Relaxed structures: Mo3WO12

Biaxial strain was applied to Mo3WO12 in the (001) plane. Positive strain is tensile. Indices refer to the conventional cell of the ordered crystal (Cm). On the tetragonal axes of the simpler crystal in which Mo and W aren't told apart, (001) is of the type {001}. The atoms and the rest of the lattice relaxed, so that the only stress is the imposed one.

Mo3WO12 (Cm), relaxed in r2SCAN (our DFT code):
{"group": "Cm", "cell": {"a": 10.71, "b": 10.697, "c": 3.937, "beta": 90.06}, "sites": [["Mo", "2a", 0.2242, 0.5, 0.9274], ["Mo", "4b", 0.4987, 0.2745, 0.0705], ["O", "2a", 0.243, 0.5, 0.4916], ["O", "2a", 0.2575, 0, 0.4925], ["O", "4b", 0.0003, 0.2423, 0.5058], ["O", "4b", 0.1222, 0.3726, 0.9905], ["O", "4b", 0.1274, 0.1216, 0.0066], ["O", "4b", 0.3735, 0.379, 0.0076], ["O", "4b", 0.3792, 0.1277, 0.9941], ["W", "2a", 0.2726, 0, 0.9383]]}

Mo3WO12 (Cm), relaxed in r2SCAN+SOC (our DFT code):
{"group": "Cm", "cell": {"a": 10.706, "b": 10.694, "c": 3.938, "beta": 90.06}, "sites": [["Mo", "2a", 0.2242, 0.5, 0.9271], ["Mo", "4b", 0.4987, 0.2745, 0.0706], ["O", "2a", 0.2429, 0.5, 0.4915], ["O", "2a", 0.2575, 0, 0.4927], ["O", "4b", 0.0003, 0.2422, 0.5058], ["O", "4b", 0.1222, 0.3726, 0.9903], ["O", "4b", 0.1275, 0.1216, 0.0066], ["O", "4b", 0.3735, 0.379, 0.0075], ["O", "4b", 0.3792, 0.1278, 0.9943], ["W", "2a", 0.2725, 0, 0.9382]]}

Mo3WO12 (Cm), relaxed in vdW-DF (SIESTA):
{"group": "Cm", "cell": {"a": 10.817, "b": 10.809, "c": 4.049, "beta": 90.06}, "sites": [["Mo", "2a", 0.225, 0.5, 0.9199], ["Mo", "4b", 0.4985, 0.2736, 0.0773], ["O", "2a", 0.2425, 0.5, 0.4904], ["O", "2a", 0.258, 0, 0.4929], ["O", "4b", 0.0003, 0.2418, 0.5067], ["O", "4b", 0.1221, 0.372, 0.9884], ["O", "4b", 0.128, 0.1215, 0.0082], ["O", "4b", 0.373, 0.3793, 0.0091], ["O", "4b", 0.3794, 0.1282, 0.9936], ["W", "2a", 0.2718, 0, 0.9303]]}

Mo3WO12 (Cm), -2.4% biaxial strain in the (001) plane, relaxed in r2SCAN (our DFT code) (doubtful: two programs disagree under PBEsol):
{"group": "Cm", "cell": {"a": 10.451, "b": 10.439, "c": 4.089, "beta": 90.05}, "sites": [["Mo", "2a", 0.2269, 0.5, 0.9073], ["Mo", "4b", 0.4979, 0.271, 0.0896], ["O", "2a", 0.2379, 0.5, 0.491], ["O", "2a", 0.2619, 0, 0.4942], ["O", "4b", 0.1217, 0.3701, 0.9881], ["O", "4b", 0.13, 0.1213, 0.007], ["O", "4b", 0.3719, 0.3807, 0.0091], ["O", "4b", 0.3811, 0.1293, 0.9955], ["O", "4b", 0.4998, 0.2625, 0.5056], ["W", "2a", 0.2686, 0, 0.9178]]}

Mo3WO12 (Cm), -2.4% biaxial strain in the (001) plane, relaxed in PBEsol (our DFT code) (doubtful: two programs disagree under PBEsol):
{"group": "Cm", "cell": {"a": 10.448, "b": 10.438, "c": 4.042, "beta": 90.03}, "sites": [["Mo", "2a", 0.2721, 0.5, 0.089], ["Mo", "4b", 0.0024, 0.2699, 0.9136], ["O", "2a", 0.2386, 0, 0.5106], ["O", "2a", 0.2615, 0.5, 0.5125], ["O", "4b", 0.0002, 0.2619, 0.4904], ["O", "4b", 0.1186, 0.1293, 0.0039], ["O", "4b", 0.1281, 0.3809, 0.9916], ["O", "4b", 0.3699, 0.1216, 0.9948], ["O", "4b", 0.3782, 0.37, 0.0102], ["W", "2a", 0.2328, 0, 0.079]]}

Mo3WO12 (Cm), -2.4% biaxial strain in the (001) plane, relaxed in r2SCAN+SOC (our DFT code):
{"group": "Cm", "cell": {"a": 10.448, "b": 10.437, "c": 4.089, "beta": 90.05}, "sites": [["Mo", "2a", 0.273, 0.5, 0.0929], ["Mo", "4b", 0.0021, 0.2709, 0.9104], ["O", "2a", 0.2381, 0, 0.5055], ["O", "2a", 0.2621, 0.5, 0.5092], ["O", "4b", 0.0002, 0.2624, 0.4945], ["O", "4b", 0.119, 0.1292, 0.0042], ["O", "4b", 0.1281, 0.3807, 0.991], ["O", "4b", 0.37, 0.1212, 0.993], ["O", "4b", 0.3782, 0.3701, 0.012], ["W", "2a", 0.2315, 0, 0.0822]]}

Mo3WO12 (Cm), -2.4% biaxial strain in the (001) plane, relaxed in vdW-DF (SIESTA):
{"group": "Cm", "cell": {"a": 10.556, "b": 10.548, "c": 4.29, "beta": 90.07}, "sites": [["Mo", "2a", 0.2711, 0.5, 0.1014], ["Mo", "4b", 0.0024, 0.2687, 0.9032], ["O", "2a", 0.2391, 0, 0.4972], ["O", "2a", 0.2612, 0.5, 0.5037], ["O", "4b", 0.0002, 0.2615, 0.5011], ["O", "4b", 0.1193, 0.1288, 0.0034], ["O", "4b", 0.1279, 0.3804, 0.989], ["O", "4b", 0.37, 0.1217, 0.9918], ["O", "4b", 0.3777, 0.3701, 0.0155], ["W", "2a", 0.2339, 0, 0.0896]]}

Mo3WO12 (Cm), -1.2% biaxial strain in the (001) plane, relaxed in r2SCAN (our DFT code):
{"group": "Cm", "cell": {"a": 10.58, "b": 10.567, "c": 4.009, "beta": 90.06}, "sites": [["Mo", "2a", 0.2254, 0.5, 0.9173], ["Mo", "4b", 0.4983, 0.273, 0.0802], ["O", "2a", 0.2398, 0.5, 0.4911], ["O", "2a", 0.2604, 0, 0.4932], ["O", "4b", 0.0001, 0.2392, 0.5059], ["O", "4b", 0.1218, 0.3712, 0.9895], ["O", "4b", 0.1289, 0.1212, 0.0069], ["O", "4b", 0.3725, 0.38, 0.0083], ["O", "4b", 0.3803, 0.1288, 0.9947], ["W", "2a", 0.2708, 0, 0.9276]]}

Mo3WO12 (Cm), -1.2% biaxial strain in the (001) plane, relaxed in PBEsol (our DFT code):
{"group": "Cm", "cell": {"a": 10.577, "b": 10.566, "c": 3.971, "beta": 90.04}, "sites": [["Mo", "2a", 0.2737, 0.5, 0.0786], ["Mo", "4b", 0.0018, 0.272, 0.9235], ["O", "2a", 0.2402, 0, 0.5106], ["O", "2a", 0.2595, 0.5, 0.5114], ["O", "4b", 0.1195, 0.129, 0.0048], ["O", "4b", 0.1277, 0.3801, 0.9925], ["O", "4b", 0.3711, 0.1213, 0.9945], ["O", "4b", 0.3783, 0.3711, 0.0089], ["O", "4b", 0.4999, 0.2399, 0.4911], ["W", "2a", 0.2302, 0, 0.0687]]}

Mo3WO12 (Cm), -1.2% biaxial strain in the (001) plane, relaxed in r2SCAN+SOC (our DFT code):
{"group": "Cm", "cell": {"a": 10.577, "b": 10.565, "c": 4.009, "beta": 90.06}, "sites": [["Mo", "2a", 0.2255, 0.5, 0.917], ["Mo", "4b", 0.4983, 0.2729, 0.0802], ["O", "2a", 0.2399, 0.5, 0.4909], ["O", "2a", 0.2604, 0, 0.4933], ["O", "4b", 0.0001, 0.2392, 0.5059], ["O", "4b", 0.1218, 0.3712, 0.9893], ["O", "4b", 0.1289, 0.1211, 0.007], ["O", "4b", 0.3725, 0.38, 0.0081], ["O", "4b", 0.3802, 0.1288, 0.9949], ["W", "2a", 0.2707, 0, 0.9277]]}

Mo3WO12 (Cm), -1.2% biaxial strain in the (001) plane, relaxed in vdW-DF (SIESTA):
{"group": "Cm", "cell": {"a": 10.686, "b": 10.678, "c": 4.152, "beta": 90.07}, "sites": [["Mo", "2a", 0.2733, 0.5, 0.0906], ["Mo", "4b", 0.0018, 0.2715, 0.9129], ["O", "2a", 0.2397, 0, 0.5037], ["O", "2a", 0.2602, 0.5, 0.5078], ["O", "4b", 0.1197, 0.1289, 0.0054], ["O", "4b", 0.1278, 0.38, 0.9902], ["O", "4b", 0.3707, 0.1213, 0.9915], ["O", "4b", 0.3781, 0.3708, 0.0131], ["O", "4b", 0.4999, 0.2393, 0.4959], ["W", "2a", 0.2306, 0, 0.08]]}

Mo3WO12 (Cm), +1.2% biaxial strain in the (001) plane, relaxed in r2SCAN (our DFT code):
{"group": "Cm", "cell": {"a": 10.837, "b": 10.824, "c": 3.87, "beta": 90.05}, "sites": [["Mo", "2a", 0.2766, 0.5, 0.0622], ["Mo", "4b", 0.0011, 0.2756, 0.9398], ["O", "2a", 0.2466, 0, 0.5072], ["O", "2a", 0.2529, 0.5, 0.5077], ["O", "4b", 0.122, 0.1263, 0.006], ["O", "4b", 0.1251, 0.3778, 0.9931], ["O", "4b", 0.3742, 0.1225, 0.9941], ["O", "4b", 0.3769, 0.3742, 0.0089], ["O", "4b", 0.4995, 0.2463, 0.4949], ["W", "2a", 0.2262, 0, 0.0493]]}

Mo3WO12 (Cm), +1.2% biaxial strain in the (001) plane, relaxed in PBEsol (our DFT code):
{"group": "Cm", "cell": {"a": 10.834, "b": 10.823, "c": 3.842, "beta": 90.04}, "sites": [["Mo", "2a", 0.2755, 0.5, 0.0572], ["Mo", "4b", 0.0011, 0.2745, 0.945], ["O", "2a", 0.2475, 0, 0.5088], ["O", "2a", 0.2521, 0.5, 0.5092], ["O", "4b", 0.1218, 0.1265, 0.0052], ["O", "4b", 0.1253, 0.3778, 0.9943], ["O", "4b", 0.3741, 0.1227, 0.9954], ["O", "4b", 0.3769, 0.3741, 0.0078], ["O", "4b", 0.4995, 0.2471, 0.4935], ["W", "2a", 0.2273, 0, 0.0426]]}

Mo3WO12 (Cm), +1.2% biaxial strain in the (001) plane, relaxed in r2SCAN+SOC (our DFT code):
{"group": "Cm", "cell": {"a": 10.834, "b": 10.822, "c": 3.869, "beta": 90.05}, "sites": [["Mo", "2a", 0.2234, 0.5, 0.9377], ["Mo", "4b", 0.499, 0.2756, 0.0602], ["O", "2a", 0.2471, 0.5, 0.4922], ["O", "2a", 0.2534, 0, 0.4928], ["O", "4b", 0.0005, 0.2463, 0.5052], ["O", "4b", 0.1231, 0.3742, 0.9911], ["O", "4b", 0.1258, 0.1224, 0.0059], ["O", "4b", 0.3748, 0.3778, 0.0068], ["O", "4b", 0.378, 0.1263, 0.9942], ["W", "2a", 0.2738, 0, 0.9506]]}

Mo3WO12 (Cm), +1.2% biaxial strain in the (001) plane, relaxed in vdW-DF (SIESTA):
{"group": "Cm", "cell": {"a": 10.945, "b": 10.937, "c": 3.972, "beta": 90.06}, "sites": [["Mo", "2a", 0.2763, 0.5, 0.0705], ["Mo", "4b", 0.0011, 0.2752, 0.9321], ["O", "2a", 0.2452, 0, 0.5082], ["O", "2a", 0.2544, 0.5, 0.5102], ["O", "4b", 0.1215, 0.1271, 0.0067], ["O", "4b", 0.126, 0.3783, 0.9917], ["O", "4b", 0.3733, 0.1221, 0.9922], ["O", "4b", 0.3774, 0.3734, 0.0109], ["O", "4b", 0.4996, 0.245, 0.4926], ["W", "2a", 0.2263, 0, 0.0588]]}

Mo3WO12 (Cm), +2.4% biaxial strain in the (001) plane, relaxed in r2SCAN (our DFT code):
{"group": "Cm", "cell": {"a": 10.965, "b": 10.952, "c": 3.794, "beta": 90.01}, "sites": [["Mo", "2a", 0.2769, 0.5, 0.0494], ["Mo", "4b", 0.0009, 0.2761, 0.9534], ["O", "2a", 0.2472, 0.5, 0.507], ["O", "2a", 0.2523, 0, 0.506], ["O", "4b", 0.1235, 0.1245, 0.0054], ["O", "4b", 0.1235, 0.3762, 0.9945], ["O", "4b", 0.3756, 0.376, 0.0085], ["O", "4b", 0.3761, 0.1238, 0.9956], ["O", "4b", 0.4995, 0.252, 0.4964], ["W", "2a", 0.2255, 0, 0.0299]]}

Mo3WO12 (Cm), +2.4% biaxial strain in the (001) plane, relaxed in PBEsol (our DFT code):
{"group": "Cm", "cell": {"a": 10.962, "b": 10.951, "c": 3.772, "beta": 90.0}, "sites": [["Mo", "2a", 0.2758, 0, 0.9561], ["Mo", "4b", 0.0009, 0.225, 0.0399], ["O", "2a", 0.2463, 0, 0.4916], ["O", "2a", 0.2533, 0.5, 0.4944], ["O", "4b", 0.1235, 0.3752, 0.9957], ["O", "4b", 0.1237, 0.1239, 0.0037], ["O", "4b", 0.3755, 0.1241, 0.9921], ["O", "4b", 0.376, 0.3759, 0.0029], ["O", "4b", 0.4994, 0.2472, 0.5038], ["W", "2a", 0.2266, 0.5, 0.9815]]}

Mo3WO12 (Cm), +2.4% biaxial strain in the (001) plane, relaxed in r2SCAN+SOC (our DFT code):
{"group": "Cm", "cell": {"a": 10.962, "b": 10.95, "c": 3.794, "beta": 90.01}, "sites": [["Mo", "2a", 0.2769, 0.5, 0.0495], ["Mo", "4b", 0.0008, 0.2761, 0.9534], ["O", "2a", 0.2472, 0.5, 0.5071], ["O", "2a", 0.2522, 0, 0.506], ["O", "4b", 0.1235, 0.1245, 0.0053], ["O", "4b", 0.1236, 0.3762, 0.9945], ["O", "4b", 0.3757, 0.376, 0.0085], ["O", "4b", 0.376, 0.1238, 0.9956], ["O", "4b", 0.4994, 0.252, 0.4963], ["W", "2a", 0.2256, 0, 0.0302]]}

Mo3WO12 (Cm), +2.4% biaxial strain in the (001) plane, relaxed in vdW-DF (SIESTA):
{"group": "Cm", "cell": {"a": 11.075, "b": 11.067, "c": 3.9, "beta": 90.03}, "sites": [["Mo", "2a", 0.2772, 0.5, 0.0601], ["Mo", "4b", 0.0009, 0.2762, 0.9427], ["O", "2a", 0.2492, 0, 0.5081], ["O", "2a", 0.2502, 0.5, 0.5096], ["O", "4b", 0.1226, 0.1256, 0.0066], ["O", "4b", 0.1246, 0.3772, 0.9924], ["O", "4b", 0.3749, 0.123, 0.9931], ["O", "4b", 0.3765, 0.3749, 0.0101], ["O", "4b", 0.4995, 0.2491, 0.4933], ["W", "2a", 0.2252, 0, 0.0456]]}

Mo3WO12 (Cm), +2.4% biaxial strain in the (001) plane, other dimensions held, relaxed in r2SCAN (our DFT code):
{"group": "Cm", "cell": {"a": 10.965, "b": 10.952, "c": 3.938, "beta": 90.06}, "sites": [["Mo", "2a", 0.2766, 0.5, 0.0629], ["Mo", "4b", 0.0008, 0.2757, 0.939], ["O", "2a", 0.2464, 0, 0.5005], ["O", "2a", 0.2533, 0.5, 0.5002], ["O", "4b", 0.1233, 0.125, 0.006], ["O", "4b", 0.1238, 0.3765, 0.9928], ["O", "4b", 0.3755, 0.1234, 0.9933], ["O", "4b", 0.3758, 0.3756, 0.0091], ["O", "4b", 0.4996, 0.246, 0.5021], ["W", "2a", 0.2261, 0, 0.0519]]}

Mo3WO12 (Cm), +2.4% biaxial strain in the (001) plane, other dimensions held, relaxed in PBEsol (our DFT code):
{"group": "Cm", "cell": {"a": 10.962, "b": 10.951, "c": 3.905, "beta": 90.05}, "sites": [["Mo", "2a", 0.2245, 0.5, 0.9421], ["Mo", "4b", 0.4991, 0.2746, 0.0561], ["O", "2a", 0.2475, 0.5, 0.4977], ["O", "2a", 0.2528, 0, 0.497], ["O", "4b", 0.0004, 0.2468, 0.5], ["O", "4b", 0.1243, 0.3755, 0.9923], ["O", "4b", 0.1246, 0.1236, 0.0053], ["O", "4b", 0.376, 0.3765, 0.006], ["O", "4b", 0.3768, 0.1252, 0.9949], ["W", "2a", 0.2728, 0, 0.9542]]}

Mo3WO12 (Cm), +2.4% biaxial strain in the (001) plane, other dimensions held, relaxed in r2SCAN+SOC (our DFT code):
{"group": "Cm", "cell": {"a": 10.962, "b": 10.95, "c": 3.938, "beta": 90.06}, "sites": [["Mo", "2a", 0.2234, 0.5, 0.937], ["Mo", "4b", 0.4992, 0.2757, 0.0611], ["O", "2a", 0.2466, 0.5, 0.4997], ["O", "2a", 0.2536, 0, 0.4995], ["O", "4b", 0.0005, 0.2459, 0.4979], ["O", "4b", 0.1242, 0.3755, 0.9909], ["O", "4b", 0.1246, 0.1233, 0.0067], ["O", "4b", 0.3762, 0.3766, 0.0072], ["O", "4b", 0.3766, 0.125, 0.9941], ["W", "2a", 0.2739, 0, 0.948]]}

Mo3WO12 (Cm), +2.4% biaxial strain in the (001) plane, other dimensions held, relaxed in vdW-DF (SIESTA):
{"group": "Cm", "cell": {"a": 11.075, "b": 11.067, "c": 4.051, "beta": 90.07}, "sites": [["Mo", "2a", 0.2767, 0.5, 0.0717], ["Mo", "4b", 0.0009, 0.2757, 0.9312], ["O", "2a", 0.2452, 0, 0.4999], ["O", "2a", 0.2545, 0.5, 0.5022], ["O", "4b", 0.1227, 0.1259, 0.0069], ["O", "4b", 0.1248, 0.3772, 0.9909], ["O", "4b", 0.3745, 0.1229, 0.9909], ["O", "4b", 0.3764, 0.3746, 0.0118], ["O", "4b", 0.4996, 0.2449, 0.5009], ["W", "2a", 0.2259, 0, 0.0608]]}
